Monoclinic W2Mo2Te5Se3 from first principles

W2Mo2Te5Se3 was built from WMoTe4 (P-6m2; itself made from WSe2 by substitution) by replacing 37.5% of the Te by Se in an ordered pattern.

How was it computed?
PBE+D3(BJ): plane-wave DFT (VASP), gave the structure
PET-OMAD-S+D3(BJ): machine-learned potential, relaxed for itself

Computing times, on virtual CPUs of a shared server
Method | k-points | One run
PBE+D3(BJ) (VASP) | 7×4×7 | 3.2 min on 6 CPUs
r2SCAN (VASP) | 7×4×7 | 7.4 min on 8 CPUs
PET-OMAD-S+D3(BJ) | n/a | under 1 s on 1 CPU
One run is the wall time to compute the 12-atom cell from scratch, at fixed geometry with those k-points, plus any analysis of its bands, orbitals and charges, which differs between methods.

Where are the atoms?
The crystal is monoclinic (Cm). Its primitive cell in fractional coordinates:
a, b, c = 3.414, 5.894, 13.98 Å; α, β, γ = 103.24°, 82.99°, 90°
Mo 0.7525 0.9082 0.4949
Mo 0.2527 0.4006 0.4946
Se 0.3124 0.0058 0.3751
Se 0.0593 0.6108 0.8814
Se 0.4392 0.2405 0.1215
Te 0.8211 0.4962 0.3579
Te 0.5683 0.1029 0.8633
Te 0.1831 0.147 0.6339
Te 0.6843 0.6445 0.6313
Te 0.929 0.7556 0.142
W 0.9988 0.3456 0.0025
W 0.4992 0.8423 0.0015

What is known of its stability?
At 0 K, PET-OMAD-S+D3(BJ) finds no imaginary vibration in a supercell of 24 atoms.

What does the calculation predict?
Method | Formation energy (eV/atom) | Bulk modulus (GPa)
PBE+D3(BJ) | −0.326 | n/a
PET-OMAD-S+D3(BJ) | −0.323 | 68